La2SbSe (P4/mmm)

La2SbSe was derived from La2AsSe (P4/mmm) by replacing As by Sb.

Method
r2SCAN: meta-GGA DFT (our DFT code), gave the structure
PBEsol: plane-wave DFT (our DFT code), relaxed for itself

Computing times, on virtual CPUs of a shared AMD EPYC server
Method | k-points | One run
r2SCAN (our DFT code) | 9×9×6 | 30 s on 1 CPU
PBEsol (our DFT code) | 9×9×6 | 25 s on 1 CPU
r2SCAN+D3(BJ) (GPAW) | 9×9×6 | not given
HSE06 (our DFT code) | 7×7×5 | 31 s on 4 CPUs
One run is the wall time to compute the 4-atom cell from scratch, at fixed geometry with those k-points, plus any analysis of its bands, orbitals and charges, which differs between methods.

The plasma energy is the unscreened one, from the bands' slopes on the Fermi surface, which was sampled on a fine grid of its own, and not on the k-mesh. It is not the plasmon's energy, which is shifted by transitions between bands. Among metals that have been measured, Drude fits to optical data mostly come within 10% of such values for simple and noble metals. They are up to about 40% lower for transition metals and their compounds, and lower still for strongly correlated ones. The mean over directions is a root mean square. The resistivity is only the part that phonons cause in a perfect, ordered crystal, by the Boltzmann equation with harmonic phonons and no thermal expansion. In tests, half of 74 compounds measured 1.1 to 2 times r2SCAN's value, or 1.2 to 2.1 times PBEsol's, in part from their defects. A quarter measured more, carbides often several times as much, and a few about a third less than was computed. The mean over directions is the inverse of the mean conductivity, and is near a polycrystal's value.

Structure
The crystal is tetragonal (P4/mmm). Its primitive cell in JSON:
{"lattice_angstrom": [[4.4951, 0.0, 0.0], [0.0, 4.4951, 0.0], [0.0, 0.0, 6.3412]], "species": ["Sb", "Se", "La", "La"], "fractional": [[0.0, 0.0, 0.5], [0.5, 0.5, 0.0], [0.0, 0.0, 0.0], [0.5, 0.5, 0.5]]}

Stability
At 0 K, r2SCAN finds no imaginary vibration in a supercell of 72 atoms.

Properties
Property | Method and value
Formation energy (eV/atom) | r2SCAN gives −1.891, PBEsol gives −1.628
Volume per atom (Å³) | r2SCAN gives 32.03, PBEsol gives 30.60
Resistivity from phonons at 300 K (mean over directions), in μΩ cm | r2SCAN gives 26.4, PBEsol gives 24.7
Drude plasma energy (mean over directions), in eV | r2SCAN gives 3.78, PBEsol gives 3.77

It has no band gap in r2SCAN. It has none in HSE06 either.